Triclinic Cd2Hg4Se3S3 from first principles

This crystal was built from CdHg2Se3 (Cc) by replacing 50% of the Se by S in an ordered pattern.

We optimised the atoms and lattice with plane-wave r2SCAN in VASP. We then ran the hybrid HSE06 (VASP) on the result. For comparison we relaxed it with PBEsol (GPAW).

Computing times, on virtual CPUs of a shared Intel Xeon server
Method | k-points | One run
r2SCAN (VASP) | 4×4×4 | not given
r2SCAN (GPAW) | 4×4×4 | 23 min on 8 CPUs
PBEsol (GPAW) | 4×4×4 | 2.8 min on 6 CPUs
HSE06 (VASP) | 2×2×2 | not given
B1WC (VASP) | 2×2×2 | not given
One run is the wall time to compute the 12-atom cell from scratch, at fixed geometry with those k-points, plus any analysis of its bands, orbitals and charges, which differs between methods.

Spin-orbit coupling is left out of the properties listed below, though the crystal holds Hg. The formation energy's elemental references include the S8 molecule.

Band gap (eV): r2SCAN gives 0.08, HSE06 gives 0.65, PBEsol gives 0.00
Formation energy (eV/atom): r2SCAN gives −0.392, PBEsol gives −0.344
Volume per atom (Å³): r2SCAN gives 27.62, PBEsol gives 26.94

The r2SCAN gap is so narrow that the bands may be crossed or inverted. In GPAW, r2SCAN gives a formation energy of −0.433 eV/atom. SOGGA11 in the program VASP disagrees on the volume per atom, giving 30.34 Å³.

At 0 K, the machine-learned potential MACE-MPA-0+D3(BJ) finds no imaginary vibration at the zone centre. Its r2SCAN energy of mixing from CdHg2Se3 and CdHg2S3 in the Cc structure is +7 meV/atom.

The crystal is triclinic (P1). Its primitive cell in POSCAR format:
Cd2Hg4Se3S3
1.0
3.7019 -6.4116 -0.0002
3.6996 6.4103 0.0009
-2.4741 0.0011 6.9839
S Se Cd Hg
3 3 2 4
Direct
0.954 0.7917 0.1244
0.7902 0.9574 0.6258
0.6273 0.1244 0.1246
0.2944 0.4583 0.1264
0.4617 0.2928 0.6288
0.1253 0.6279 0.6259
0.4262 0.5925 0.5054
0.5962 0.4168 0.0087
0.9086 0.0754 0.9951
0.0723 0.9179 0.493
0.7495 0.239 0.493
0.2501 0.7617 0.0088